Mg4CdHgTe6 (P1)

Mg4CdHgTe6 was built from Mg2CdSe3 (Cc) by replacing 50% of the Cd by Hg in an ordered pattern, then replacing Se by Te.

The geometry is from HSE06 (VASP, 450 eV cutoff). Single-point runs followed with G0W0@r2SCAN (VASP). Values from r2SCAN (VASP) follow a separate relaxation.

Computing times, on virtual CPUs of a shared Intel Xeon server
Method | k-points | One run
HSE06 (VASP) | 2×2×2 | not given
r2SCAN (VASP) | 5×5×4 | not given
GLLB-SC (GPAW) | 5×5×4 | 2.7 min on 8 CPUs
MN15-L (VASP) | 5×5×4 | not given
B3LYP (VASP) | 2×2×2 | not given
G0W0@r2SCAN (VASP) | 2×2×2 | not given
One run is the wall time to compute the 12-atom cell from scratch, at fixed geometry with those k-points, plus any analysis of its bands, orbitals and charges, which differs between methods. Semilocal runs correct the energies, forces and stresses of HSE06 (VASP) and B3LYP (VASP) for a coarse k-mesh, and a single run's time leaves them out.

The G0W0@r2SCAN gap is rough, as its basis and k-mesh aren't fully converged. Spin-orbit coupling is left out of the properties listed below, though the crystal holds Hg and Te. The HSE06 k-mesh is coarse, which can put its gap about 0.05 eV off.

Triclinic, P1 (No. 1), with a = 7.949 Å, b = 7.949 Å, c = 7.961 Å, α = 99.6°, β = 99.6°, γ = 120.0°
Mg (0.917, 0.083, 0.000), (0.083, 0.917, 0.500), (0.748, 0.247, 0.499), (0.247, 0.749, 0.000)
Te (0.541, 0.712, 0.878), (0.712, 0.542, 0.379), (0.372, 0.878, 0.373), (0.878, 0.372, 0.872), (0.201, 0.035, 0.872), (0.035, 0.202, 0.373)
Hg (0.583, 0.414, 0.000)
Cd (0.414, 0.582, 0.499)

Mg has 4 Te at 2.79 to 2.80 Å; Cd has 4 Te at 2.84 to 2.85 Å; Hg has 4 Te at 2.84 to 2.85 Å.

At 0 K, the machine-learned potential MACE-MPA-0 finds no imaginary vibration at the zone centre.

Property | HSE06 | G0W0@r2SCAN | r2SCAN
Band gap (eV) | 2.27 | 2.70 | 1.92
Formation energy (eV/atom) | −0.829 | n/a | −0.826
Volume per atom (Å³) | 34.21 | n/a | 34.25
Harmonic-mean electron mass (m_e) | 0.169 | n/a | 0.186
Harmonic-mean hole mass (m_e) | 0.35 | n/a | 0.37

In HSE06 the gap is direct; the valence edge is mainly Te p; the conduction edge is mainly Te s and Hg s.